Relaxed structures: IrSn

Hydrostatic pressure was applied to IrSn. The atoms and the lattice relaxed at each pressure.

IrSn (P63/mmc), relaxed in SG4 (VASP):
{"group": "P6_3/mmc", "cell": {"a": 3.977, "c": 5.592}, "sites": [["Ir", "2a", 0, 0, 0], ["Sn", "2c", "1/3", "2/3", 0.25]]}

IrSn (P63/mmc), relaxed in LDA (Quantum ESPRESSO):
{"group": "P6_3/mmc", "cell": {"a": 3.945, "c": 5.566}, "sites": [["Ir", "2a", 0, 0, 0], ["Sn", "2c", "1/3", "2/3", 0.25]]}

IrSn (P63/mmc), relaxed in r2SCAN+rVV10 (VASP):
{"group": "P6_3/mmc", "cell": {"a": 3.971, "c": 5.633}, "sites": [["Ir", "2a", 0, 0, 0], ["Sn", "2c", "1/3", "2/3", 0.25]]}

IrSn (P63/mmc), at 3 GPa, relaxed in r2SCAN (VASP):
{"group": "P6_3/mmc", "cell": {"a": 3.967, "c": 5.622}, "sites": [["Ir", "2a", 0, 0, 0], ["Sn", "2c", "1/3", "2/3", 0.25]]}

IrSn (P63/mmc), at 3 GPa, relaxed in PBEsol (GPAW):
{"group": "P6_3/mmc", "cell": {"a": 3.946, "c": 5.573}, "sites": [["Ir", "2a", 0, 0, 0], ["Sn", "2c", "1/3", "2/3", 0.25]]}

IrSn (P63/mmc), at 3 GPa, relaxed in SG4 (VASP):
{"group": "P6_3/mmc", "cell": {"a": 3.951, "c": 5.574}, "sites": [["Ir", "2a", 0, 0, 0], ["Sn", "2c", "1/3", "2/3", 0.25]]}

IrSn (P63/mmc), at 3 GPa, relaxed in r2SCAN+rVV10 (VASP):
{"group": "P6_3/mmc", "cell": {"a": 3.946, "c": 5.614}, "sites": [["Ir", "2a", 0, 0, 0], ["Sn", "2c", "1/3", "2/3", 0.25]]}

IrSn (P63/mmc), at 3 GPa, relaxed in HSE06 (VASP):
{"group": "P6_3/mmc", "cell": {"a": 3.94, "c": 5.637}, "sites": [["Ir", "2a", 0, 0, 0], ["Sn", "2c", "1/3", "2/3", 0.25]]}

IrSn (P63/mmc), at 3 GPa, relaxed in LDA (SIESTA):
{"group": "P6_3/mmc", "cell": {"a": 3.94, "c": 5.552}, "sites": [["Ir", "2a", 0, 0, 0], ["Sn", "2c", "1/3", "2/3", 0.25]]}

IrSn (P63/mmc), at 6 GPa, relaxed in r2SCAN (VASP):
{"group": "P6_3/mmc", "cell": {"a": 3.943, "c": 5.603}, "sites": [["Ir", "2a", 0, 0, 0], ["Sn", "2c", "1/3", "2/3", 0.25]]}

IrSn (P63/mmc), at 6 GPa, relaxed in PBEsol (GPAW):
{"group": "P6_3/mmc", "cell": {"a": 3.922, "c": 5.556}, "sites": [["Ir", "2a", 0, 0, 0], ["Sn", "2c", "1/3", "2/3", 0.25]]}

IrSn (P63/mmc), at 6 GPa, relaxed in SG4 (VASP):
{"group": "P6_3/mmc", "cell": {"a": 3.927, "c": 5.557}, "sites": [["Ir", "2a", 0, 0, 0], ["Sn", "2c", "1/3", "2/3", 0.25]]}

IrSn (P63/mmc), at 6 GPa, relaxed in r2SCAN+rVV10 (VASP):
{"group": "P6_3/mmc", "cell": {"a": 3.922, "c": 5.596}, "sites": [["Ir", "2a", 0, 0, 0], ["Sn", "2c", "1/3", "2/3", 0.25]]}

IrSn (P63/mmc), at 6 GPa, relaxed in HSE06 (VASP):
{"group": "P6_3/mmc", "cell": {"a": 3.917, "c": 5.618}, "sites": [["Ir", "2a", 0, 0, 0], ["Sn", "2c", "1/3", "2/3", 0.25]]}

IrSn (P63/mmc), at 6 GPa, relaxed in LDA (SIESTA):
{"group": "P6_3/mmc", "cell": {"a": 3.916, "c": 5.536}, "sites": [["Ir", "2a", 0, 0, 0], ["Sn", "2c", "1/3", "2/3", 0.25]]}

IrSn (P63/mmc), at 12 GPa, relaxed in r2SCAN (VASP):
{"group": "P6_3/mmc", "cell": {"a": 3.9, "c": 5.569}, "sites": [["Ir", "2a", 0, 0, 0], ["Sn", "2c", "1/3", "2/3", 0.25]]}

IrSn (P63/mmc), at 12 GPa, relaxed in PBEsol (GPAW):
{"group": "P6_3/mmc", "cell": {"a": 3.879, "c": 5.524}, "sites": [["Ir", "2a", 0, 0, 0], ["Sn", "2c", "1/3", "2/3", 0.25]]}

IrSn (P63/mmc), at 12 GPa, relaxed in SG4 (VASP):
{"group": "P6_3/mmc", "cell": {"a": 3.884, "c": 5.526}, "sites": [["Ir", "2a", 0, 0, 0], ["Sn", "2c", "1/3", "2/3", 0.25]]}

IrSn (P63/mmc), at 12 GPa, relaxed in LDA (Quantum ESPRESSO):
{"group": "P6_3/mmc", "cell": {"a": 3.857, "c": 5.502}, "sites": [["Ir", "2a", 0, 0, 0], ["Sn", "2c", "1/3", "2/3", 0.25]]}

IrSn (P63/mmc), at 12 GPa, relaxed in r2SCAN+rVV10 (VASP):
{"group": "P6_3/mmc", "cell": {"a": 3.88, "c": 5.564}, "sites": [["Ir", "2a", 0, 0, 0], ["Sn", "2c", "1/3", "2/3", 0.25]]}

IrSn (P63/mmc), at 12 GPa, relaxed in HSE06 (VASP):
{"group": "P6_3/mmc", "cell": {"a": 3.875, "c": 5.585}, "sites": [["Ir", "2a", 0, 0, 0], ["Sn", "2c", "1/3", "2/3", 0.25]]}
